Sc2TiN3 (Cmmm)

This crystal was modelled from Sc2TiN3 (I4/mmm) by rearranging the Sc and Ti atoms into a pattern of space group Cmmm.

Method
The geometry is from r2SCAN (our DFT code, 500 eV cutoff) under symmetry constraints. Single-point runs followed with the hybrid HSE06 (our DFT code). Values from PBEsol (our DFT code) and the machine-learned potential SevenNet-0 follow a separate relaxation.

Computing times, on virtual CPUs of a shared AMD EPYC server
Method | k-points | One run
r2SCAN (our DFT code) | 8×8×8 | 2.2 min on 1 CPU
r2SCAN (VASP) | 8×8×8 | not given
PBEsol (our DFT code) | 8×8×8 | 62 s on 1 CPU
TM (VASP) | 8×8×8 | not given
r2SCAN+D3(BJ) (our DFT code) | 8×8×8 | 84 s on 1 CPU
HSE06 (our DFT code) | 8×8×8 | 3.8 min on 8 CPUs
HSE12s (our DFT code) | 8×8×8 | 4.1 min on 8 CPUs
SevenNet-0 | n/a | under 1 s on 1 CPU
One run is the wall time to compute the 12-atom cell from scratch, at fixed geometry with those k-points, plus any analysis of its bands, orbitals and charges, which differs between methods.

HSE06 tends to make a metal's bands too wide and its moments too large, so a GGA is often nearer to measurement. The density of states is a broadened average over interpolated bands, and can be 20% or more from the value at the Fermi level itself.

Properties
Formation energy (eV/atom): r2SCAN gives −2.094, PBEsol gives −2.012, SevenNet-0 gives −1.890
Volume per atom (Å³): r2SCAN gives 10.65, PBEsol gives 10.43, SevenNet-0 gives 10.82
Bulk modulus (GPa): PBEsol gives 239
Density of states within 0.4 eV of E_F (states/eV per atom): r2SCAN gives 0.22, HSE06 gives 0.18, PBEsol gives 0.21
Shear modulus (GPa): PBEsol gives 185
Debye temperature from elasticity (K): PBEsol gives 936

It has no band gap in r2SCAN, and the states at the Fermi level are mainly Ti d and Sc d. It has none in HSE06 or HSE12s either.

Stability
At 0 K, PBEsol finds no imaginary vibration at the zone centre, though SevenNet-0 finds it unstable, with imaginary vibration at the zone centre (down to 103i cm⁻¹). In r2SCAN another ordering, of space group Cmcm, lies 5 meV/atom lower.

Structure
Orthorhombic, Cmmm (No. 65), with a = 4.409 Å, b = 13.195 Å, c = 4.395 Å
N 4i (0, 0.3287, 0), 4j (0, 0.1672, 1/2), 2c (0, 1/2, 1/2), 2a (0, 0, 0)
Sc 2b (0, 1/2, 0), 2d (0, 0, 1/2), 4j (0, 0.3327, 1/2)
Ti 4i (0, 0.1679, 0)